Crystal record: Co3NiTe4O4 (I4mm)

Co3NiTe4O4 was derived from NiTeO (P4/nmm) by replacing 75% of the Ni by Co in an ordered pattern.

Method
We optimised the atoms and lattice with plane-wave PBEsol, keeping the symmetry.

Computing times, on virtual CPUs of a shared AMD EPYC server
Method | k-points | One run
PBEsol | 6×6×6 | 2 min on 1 CPU
HSE12s | 6×6×6 | 2.3 min on 16 CPUs
One run is the wall time to compute the 12-atom cell from scratch, at fixed geometry with those k-points, plus any analysis of its bands, orbitals and charges, which differs between methods.

The density of states is a broadened average over interpolated bands, and can be 20% or more from the value at the Fermi level itself. Bulk Co3NiTe4O4 was computed with parallel spins. At its relaxed geometry under PBEsol, the lower of two antiparallel starts ends within 15 meV per magnetic atom, so the true order is left open.

Structure
{"space_group": "I4mm (No. 107)", "abc_angstrom": [5.19, 5.19, 15.436], "angles": [90, 90, 90], "sites": [["O", "8c", 0.2529, 0.2529, 0.2515], ["Co", "4b", 0, 0.5, 0.2809], ["Co", "2a", 0, 0, 0.7254], ["Ni", "2a", 0, 0, 0.2115], ["Te", "4b", 0, 0.5, 0.437], ["Te", "2a", 0, 0, 0.5695], ["Te", "2a", 0, 0, 0.0518]]}

Properties
Property | PBEsol
Formation energy (eV/atom) | −0.385
Spin moment per atom (μB) | 0.09
Volume per atom (Å³) | 17.32
Density of states within 0.4 eV of E_F (states/eV per atom) | 0.69

It has no band gap in PBEsol, and the states at the Fermi level are mainly Co d and Te p. r2SCAN in a DFT program has no result, as it relaxes the crystal to another structure. The hybrid HSE06 in a DFT program has no result, as its electronic state failed the program's own checks.

Stability
At 0 K, PBEsol finds a vibration that is very soft or unstable.